Ag2IrCu21 (P2/m)

This crystal was built from AgCu7 (Pmmm) by replacing 33.3% of the Ag by Ir in an ordered pattern.

Structure relaxed by PBEsol in a DFT program. Also run on that structure: the hybrid HISS. Relaxed separately: the hybrid HSE06 and the machine-learned potential PET-MAD-S 1.6.

Computing times, on virtual CPUs of a shared AMD EPYC server
Method | k-points | One run
PBEsol | 7×5×3 | 2.5 min on 2 CPUs
r2SCAN | 7×5×3 | 88 s on 2 CPUs
HISS | 7×5×3 | 92 s on 16 CPUs
HSE06 | 7×5×3 | 83 s on 16 CPUs
PET-MAD-S 1.6 | n/a | under 1 s on 1 CPU
One run is the wall time to compute the 24-atom cell from scratch, at fixed geometry with those k-points, plus any analysis of its bands, orbitals and charges, which differs between methods.

HSE06 tends to make a metal's bands too wide and its moments too large, so a GGA is often nearer to measurement. HISS tends to make a metal's bands too wide and its moments too large, so a GGA is often nearer to measurement. HISS is a doubly range-separated hybrid on PBE, with exact exchange only at middle range. The density of states is a broadened average over interpolated bands, and can be 20% or more from the value at the Fermi level itself.

The crystal is monoclinic, P2/m (No. 10), with a = 4.379 Å, b = 10.382 Å, c = 6.305 Å, β = 93.0°. Its sites are Cu 1a (0, 0, 0), 2m (0.666, 0, 0.334), 2i (0, 0.2443, 0), 4o (0.334, 0.2407, 0.665), 2j (1/2, 0.1211, 0), 4o (0.166, 0.1206, 0.332), 2j (1/2, 0.3644, 0), 4o (0.165, 0.3609, 0.328); Ir 1b (0, 1/2, 0); Ag 2n (0.331, 1/2, 0.664).

Method | Formation energy (eV/atom) | Volume per atom (Å³) | Bulk modulus (GPa) | Density of states within 0.4 eV of E_F (states/eV per atom)
PBEsol | 0.057 | 11.93 | n/a | 0.34
HSE06 | 0.054 | 12.57 | n/a | 0.25
PET-MAD-S 1.6 | 0.055 | 12.12 | 138 | n/a
HISS | n/a | n/a | n/a | 0.22

It has no band gap in PBEsol. It has none in HISS or HSE06 either. The tight-binding model GFN1-xTB has no result, as it failed a test of convergence.

At 0 K, PET-MAD-S 1.6 finds no imaginary vibration in a supercell of 48 atoms. In PBEsol it is unstable against its elements.